Relaxed structures: Bi2TeSe

In Bi2TeSe, one Se atom in 9 (site 1 of 3) was replaced by S, Cl or I. All runs used one cell of 36 atoms, in which the atoms and the lattice relaxed.

Bi2TeSe (P3m1), relaxed in PBE+D3(BJ) (VASP):
{"group": "P3m1", "cell": {"a": 4.32, "c": 23.127}, "sites": [["Bi", "1a", 0, 0, 0.1127], ["Bi", "1a", 0, 0, 0.8689], ["Bi", "1b", "1/3", "2/3", 0.2899], ["Bi", "1b", "1/3", "2/3", 0.5491], ["Bi", "1c", "2/3", "1/3", 0.4738], ["Bi", "1c", "2/3", "1/3", 0.7119], ["Se", "1a", 0, 0, 0.6459], ["Se", "1b", "1/3", "2/3", 0.0479], ["Se", "1b", "1/3", "2/3", 0.7881], ["Te", "1a", 0, 0, 0.3669], ["Te", "1c", "2/3", "1/3", 0.2004], ["Te", "1c", "2/3", "1/3", 0.9445]]}

S substituting for Se (site 1 of 3) in Bi2TeSe (P3m1), 1 in 9, relaxed in PBE+D3(BJ) (VASP):
{"group": "P31m", "cell": {"a": 7.472, "c": 23.074}, "sites": [["Bi", "1a", 0, 0, 0.1321], ["Bi", "1a", 0, 0, 0.8874], ["Bi", "2b", "1/3", "2/3", 0.1323], ["Bi", "2b", "1/3", "2/3", 0.8873], ["Bi", "3c", 0, 0.3272, 0.2899], ["Bi", "3c", 0, 0.3359, 0.5249], ["Bi", "3c", 0, 0.6667, 0.7095], ["Bi", "3c", 0, 0.6693, 0.4494], ["S", "1a", 0, 0, 0.3499], ["Se", "2b", "1/3", "2/3", 0.3551], ["Se", "3c", 0, 0.6631, 0.2134], ["Se", "3c", 0, 0.6666, 0.9524], ["Te", "1a", 0, 0, 0.6323], ["Te", "2b", "1/3", "2/3", 0.6321], ["Te", "3c", 0, 0.3326, 0.0563], ["Te", "3c", 0, 0.3333, 0.7993]]}

Cl substituting for Se (site 1 of 3) in Bi2TeSe (P3m1), 1 in 9, spin-polarized, relaxed in PBE+D3(BJ) (VASP):
{"group": "P31m", "cell": {"a": 7.546, "c": 22.925}, "sites": [["Bi", "1a", 0, 0, 0.1277], ["Bi", "1a", 0, 0, 0.888], ["Bi", "2b", "1/3", "2/3", 0.1308], ["Bi", "2b", "1/3", "2/3", 0.8875], ["Bi", "3c", 0, 0.3345, 0.5267], ["Bi", "3c", 0, 0.3492, 0.2861], ["Bi", "3c", 0, 0.6665, 0.452], ["Bi", "3c", 0, 0.6667, 0.7108], ["Cl", "1a", 0, 0, 0.3488], ["Se", "2b", "1/3", "2/3", 0.3536], ["Se", "3c", 0, 0.6601, 0.2137], ["Se", "3c", 0, 0.6666, 0.9517], ["Te", "1a", 0, 0, 0.6345], ["Te", "2b", "1/3", "2/3", 0.6343], ["Te", "3c", 0, 0.3333, 0.0552], ["Te", "3c", 0, 0.3333, 0.8002]]}

I substituting for Se (site 1 of 3) in Bi2TeSe (P3m1), 1 in 9, spin-polarized, relaxed in PBE+D3(BJ) (VASP):
{"group": "P31m", "cell": {"a": 7.552, "c": 23.229}, "sites": [["Bi", "1a", 0, 0, 0.1245], ["Bi", "1a", 0, 0, 0.8874], ["Bi", "2b", "1/3", "2/3", 0.1274], ["Bi", "2b", "1/3", "2/3", 0.8874], ["Bi", "3c", 0, 0.3277, 0.5312], ["Bi", "3c", 0, 0.3606, 0.2812], ["Bi", "3c", 0, 0.6582, 0.4575], ["Bi", "3c", 0, 0.6658, 0.713], ["I", "1a", 0, 0, 0.3559], ["Se", "2b", "1/3", "2/3", 0.3505], ["Se", "3c", 0, 0.6668, 0.9504], ["Se", "3c", 0, 0.6706, 0.2092], ["Te", "1a", 0, 0, 0.638], ["Te", "2b", "1/3", "2/3", 0.6372], ["Te", "3c", 0, 0.3331, 0.801], ["Te", "3c", 0, 0.335, 0.0528]]}
